Computed properties of La2Sc3 (R-3m)

The starting structure is a calculated one from the Alexandria database (agm003193655).

Method
The geometry is from r2SCAN (our DFT code, 500 eV cutoff) under symmetry constraints. Single-point runs followed with the hybrid HSE06 (our DFT code). Values from PBEsol (our DFT code) and the machine-learned potential PET-OMat-S follow a separate relaxation.

Computing times, on virtual CPUs of a shared AMD EPYC server
Method | k-points | One run
r2SCAN (our DFT code) | 11×11×11 | 1.7 min on 1 CPU
r2SCAN (VASP) | 11×11×11 | not given
PBEsol (our DFT code) | 11×11×11 | 54 s on 1 CPU
r2SCAN+SOC (our DFT code) | 11×11×11 | 2.4 min on 2 CPUs
TM (VASP) | 11×11×11 | not given
HSE06 (our DFT code) | 10×10×10 | 45 s on 16 CPUs
HSEsol (our DFT code) | 10×10×10 | 50 s on 16 CPUs
PET-OMat-S | n/a | under 1 s on 1 CPU
One run is the wall time to compute the 5-atom cell from scratch, at fixed geometry with those k-points, plus any analysis of its bands, orbitals and charges, which differs between methods.

HSE06 tends to make a metal's bands too wide and its moments too large, so a GGA is often nearer to measurement. The density of states is a broadened average over interpolated bands, and can be 20% or more from the value at the Fermi level itself.

Structure
The crystal is trigonal (R-3m). Its primitive cell in JSON:
{"lattice_angstrom": [[3.4783, 0.0, 0.0], [-1.7392, -3.0123, 0.0], [0.0, 2.0082, -13.7976]], "species": ["Sc", "Sc", "Sc", "La", "La"], "fractional": [[0.0, 0.0, 0.0], [0.803, 0.606, 0.4089], [0.197, 0.394, 0.5911], [0.5991, 0.1983, 0.7974], [0.4009, 0.8017, 0.2026]]}

Stability
At 0 K, PBEsol finds no imaginary vibration at the zone centre. In r2SCAN it is unstable against its elements.

Properties
Property | Method and value
Formation energy (eV/atom) | r2SCAN gives 0.080, PBEsol gives 0.060, PET-OMat-S gives 0.090
Volume per atom (Å³) | r2SCAN gives 28.91, PBEsol gives 27.17, PET-OMat-S gives 28.94
Bulk modulus (GPa) | PBEsol gives 42, PET-OMat-S gives 35
Density of states at E_F (states/eV per atom) | r2SCAN gives 1.14, HSE06 gives 0.88, PBEsol gives 1.20
Shear modulus (GPa) | PBEsol gives 28, PET-OMat-S gives 23
Debye temperature from elasticity (K) | PBEsol gives 256, PET-OMat-S gives 236
Highest phonon at Γ (cm⁻¹) | PBEsol gives 193, PET-OMat-S gives 185

It has no band gap in r2SCAN, and the states at the Fermi level are mainly Sc d and La d. It has none in HSE06 or HSEsol either.